Hexagonal Zr6Ge2Al from first principles

Zr6Ge2Al was modelled from Zr6Ga2Al (P-62m) by replacing Ga by Ge.

How was it computed?
Our DFT code relaxed the cell in r2SCAN, with our DFT code's soft PAW datasets, plane waves to 500 eV, Gaussian smearing of 0.1 eV. A copy was also relaxed with PBEsol (our DFT code).

Computing times, on virtual CPUs of a shared AMD EPYC server
Method | k-points | One run
r2SCAN (our DFT code) | 5×5×8 | 54 s on 1 CPU
PBEsol (our DFT code) | 5×5×8 | 30 s on 1 CPU
SCAN (VASP) | 5×5×8 | not given
r2SCAN-L (VASP) | 5×5×8 | not given
HSE06 (our DFT code) | 5×5×8 | 51 s on 6 CPUs
One run is the wall time to compute the 9-atom cell from scratch, at fixed geometry with those k-points, plus any analysis of its bands, orbitals and charges, which differs between methods.

The resistivity is only the part that phonons cause in a perfect, ordered crystal, by the Boltzmann equation with harmonic phonons and no thermal expansion. In tests, half of 74 compounds measured 1.1 to 2 times r2SCAN's value, or 1.2 to 2.1 times PBEsol's, in part from their defects. A quarter measured more, carbides often several times as much, and a few about a third less than was computed. With a mean free path under about 3 nm a real metal's resistivity begins to saturate. That is left out, and may be why PBEsol puts titanium's and vanadium's about 25% high. Vanadium's is 60% high in r2SCAN, which makes its coupling too strong. The mean over directions is the inverse of the mean conductivity, and is near a polycrystal's value.

What does the calculation predict?
Method | Formation energy (eV/atom) | Volume per atom (Å³) | Resistivity from phonons at 300 K (mean over directions), in μΩ cm | Bulk modulus (GPa)
r2SCAN | −0.613 | 20.69 | 97 | n/a
PBEsol | −0.585 | 20.04 | 98 | 119

It has no band gap in r2SCAN, and the states at the Fermi level are mainly Zr d. It has none in HSE06 either.

What is known of its stability?
At 0 K, r2SCAN finds no imaginary vibration in a supercell of 144 atoms.

Where are the atoms?
The crystal is hexagonal (P-62m). Its primitive cell in fractional coordinates:
a, b, c = 7.48, 7.48, 3.842 Å; α, β, γ = 90°, 90°, 120°
Al 0 0 0.5
Ge 0.6667 0.3333 0
Ge 0.3333 0.6667 0
Zr 0 0.74 0
Zr 0.74 0 0
Zr 0.26 0.26 0
Zr 0 0.4066 0.5
Zr 0.4066 0 0.5
Zr 0.5934 0.5934 0.5